Trigonal Nb5MoC3P3 from first principles

Nb5MoC3P3 was built from Nb5MoC3N3 (P3m1; itself made from NbN by substitution) by replacing N by P.

We optimised the atoms and lattice with plane-wave r2SCAN in VASP, keeping the symmetry. For comparison we relaxed it with the machine-learned potential PET-MAD-S 1.6.

Computing times, on virtual CPUs of a shared server
Method | k-points | One run
r2SCAN (VASP) | 13×13×2 | 3.2 min on 6 CPUs
LAK (VASP) | 13×13×2 | 9.8 min on 4 CPUs
PET-MAD-S 1.6 | n/a | under 1 s on 1 CPU
One run is the wall time to compute the 12-atom cell from scratch, at fixed geometry with those k-points, plus any analysis of its bands, orbitals and charges, which differs between methods.

A machine-learned potential finds that this structure, once disturbed, distorts and gains at least 9 meV per atom. The density of states is a broadened average over interpolated bands, and can be 20% or more from the value at the Fermi level itself. The formation energy's elemental references include diamond-cubic C and orthorhombic P.

data_Nb5MoC3P3
_symmetry_space_group_name_H-M 'P3m1'
_symmetry_Int_Tables_number 156
_cell_length_a 3.173
_cell_length_b 3.173
_cell_length_c 18.474
_cell_angle_alpha 90
_cell_angle_beta 90
_cell_angle_gamma 120
loop_
_atom_site_label
_atom_site_fract_x
_atom_site_fract_y
_atom_site_fract_z
C1 0 0 0.1602
C2 0 0 0.013
C3 0 0 0.4936
P1 0 0 0.3253
P2 0 0 0.8421
P3 0 0 0.6655
Nb1 0.6667 0.3333 0.2249
Nb2 0.3333 0.6667 0.0868
Nb3 0.6667 0.3333 0.5607
Nb4 0.3333 0.6667 0.425
Nb5 0.6667 0.3333 0.9492
Mo1 0.3333 0.6667 0.7538

Formation energy (eV/atom): r2SCAN gives −0.583, PET-MAD-S 1.6 gives −0.621
Volume per atom (Å³): r2SCAN gives 13.43, PET-MAD-S 1.6 gives 13.43
Bulk modulus (GPa): PET-MAD-S 1.6 gives 229
Density of states within 0.4 eV of E_F (states/eV per atom): r2SCAN gives 0.50

It has no band gap in r2SCAN, and the states at the Fermi level are mainly Nb d.

At 0 K, PET-MAD-S 1.6 finds no imaginary vibration in a supercell of 48 atoms.